Crystal record: CrNb4 (C2/m)

CrNb4 was modelled from TiNb4 (C2/m) by replacing Ti by Zr, then replacing Zr by Cr.

We optimised the atoms and lattice with plane-wave r2SCAN, keeping the symmetry. For comparison we relaxed it with the hybrid HSE06, PBEsol and the machine-learned potential MACE-MPA-0.

Computing times, on virtual CPUs of a shared AMD EPYC server
Method | k-points | One run
r2SCAN | 9×9×13 | 97 s on 1 CPU
PBEsol | 9×9×13 | 71 s on 1 CPU
r2SCAN+rVV10 | 9×9×13 | 83 s on 2 CPUs
HSE06 | 7×7×11 | 45 s on 6 CPUs
MACE-MPA-0 | n/a | under 1 s on 1 CPU
One run is the wall time to compute the 5-atom cell from scratch, at fixed geometry with those k-points, plus any analysis of its bands, orbitals and charges, which differs between methods.

The properties listed below are for a state with no moment on Cr. HSE06 tends to make a metal's bands too wide and its moments too large, so a GGA is often nearer to measurement. The density of states is a broadened average over interpolated bands, and can be 20% or more from the value at the Fermi level itself.

Property | r2SCAN | HSE06 | PBEsol | MACE-MPA-0
Formation energy (eV/atom) | 0.145 | 0.282 | 0.086 | 0.069
Volume per atom (Å³) | 16.73 | 16.63 | 16.26 | 16.88
Bulk modulus (GPa) | n/a | n/a | n/a | 187
Density of states at E_F (states/eV per atom) | 1.13 | 0.79 | 1.21 | n/a
Highest phonon at Γ (cm⁻¹) | n/a | n/a | 225 | 205

It has no band gap in r2SCAN, and the states at the Fermi level are mainly Nb d and Cr d. It has none in HSE06 either.

At 0 K, PBEsol finds no imaginary vibration at the zone centre. In r2SCAN it is unstable against its elements.

data_CrNb4
_symmetry_space_group_name_H-M 'C2/m'
_symmetry_Int_Tables_number 12
_cell_length_a 13.06
_cell_length_b 4.413
_cell_length_c 2.937
_cell_angle_alpha 90
_cell_angle_beta 98.79
_cell_angle_gamma 90
loop_
_atom_site_label
_atom_site_fract_x
_atom_site_fract_y
_atom_site_fract_z
Cr1 0 0 0
Nb1 0.1956 0 0.8031
Nb2 0.5948 0 0.3834